Relaxed structures: Si2N2O

Films of Si2N2O with (110) faces were cut to different thicknesses. Each has the bulk's composition, and bare surfaces. The in-plane lattice was held at the bulk's, and all atoms relaxed.

The (110) surface of Si2N2O (Cmc21), 4.7 Å film, relaxed in PBEsol (Quantum ESPRESSO):
10
Lattice="5.2472 0 0 0 4.867 0 0 0 16.2163" pbc="T T F"
N 1.188 3.765 6.567
Si 1.56 0.418 6.972
O 3.072 0.964 6.968
N 0.385 1.37 7.726
Si 0.564 3.08 7.951
Si 4.127 0.647 8.265
N 4.306 3.803 8.491
Si 3.131 2.852 9.245
O 1.619 3.398 9.248
N 3.503 1.332 9.649

The (110) surface of Si2N2O (Cmc21), 14.1 Å film, relaxed in PBEsol (Quantum ESPRESSO):
30
Lattice="5.2472 0 0 0 4.867 0 0 0 25.6084" pbc="T T F"
N 1.146 3.763 6.546
Si 1.514 0.402 6.981
O 3.002 1 7.085
N 0.336 1.364 7.702
Si 0.572 3.066 7.955
Si 4.13 0.602 8.242
N 4.314 3.782 8.529
O 1.661 3.249 9.2
N 3.622 1.346 9.716
Si 3.215 3.032 9.654
N 3.406 3.782 11.204
Si 3.79 0.595 11.271
O 0.065 0.862 11.796
N 2.678 1.35 12.367
Si 2.914 3.032 12.688
Si 1.221 0.598 12.92
N 1.456 3.784 13.242
O 4.07 3.295 13.812
Si 0.345 3.029 14.338
N 0.729 1.348 14.404
N 0.513 3.779 15.892
Si 0.92 0.598 15.955
O 2.474 0.815 16.408
N 5.068 1.349 17.079
Si 0.005 3.036 17.366
Si 3.563 0.632 17.653
N 3.798 3.797 17.907
O 1.133 3.433 18.524
Si 2.621 2.836 18.628
N 2.989 1.33 19.062

The (110) surface of Si2N2O (Cmc21), 18.8 Å film, relaxed in PBEsol (Quantum ESPRESSO):
40
Lattice="5.2472 0 0 0 4.867 0 0 0 30.3044" pbc="T T F"
N 1.141 3.762 6.549
Si 1.508 0.401 6.982
O 2.995 0.999 7.087
N 0.33 1.362 7.702
Si 0.566 3.064 7.957
Si 4.124 0.601 8.243
N 4.308 3.781 8.53
O 1.654 3.245 9.203
N 3.619 1.345 9.718
Si 3.209 3.03 9.655
N 3.401 3.781 11.205
Si 3.786 0.594 11.272
O 0.06 0.861 11.802
N 2.674 1.35 12.367
Si 2.911 3.03 12.689
Si 1.219 0.597 12.924
N 1.455 3.784 13.245
O 4.07 3.29 13.81
Si 0.344 3.031 14.344
N 0.736 1.35 14.41
N 0.497 3.783 15.895
Si 0.889 0.597 15.961
O 2.411 0.856 16.495
N 5.025 1.35 17.059
Si 0.014 3.031 17.381
Si 3.57 0.597 17.616
N 3.806 3.783 17.937
O 1.173 3.295 18.502
Si 2.694 3.028 19.032
N 3.079 1.348 19.1
Si 3.272 0.597 20.649
N 2.862 3.778 20.587
O 4.826 0.811 21.102
N 2.173 1.347 21.775
Si 2.357 3.035 22.061
Si 0.668 0.631 22.348
N 0.903 3.796 22.603
O 3.485 3.433 23.218
Si 4.973 2.835 23.323
N 0.092 1.328 23.756
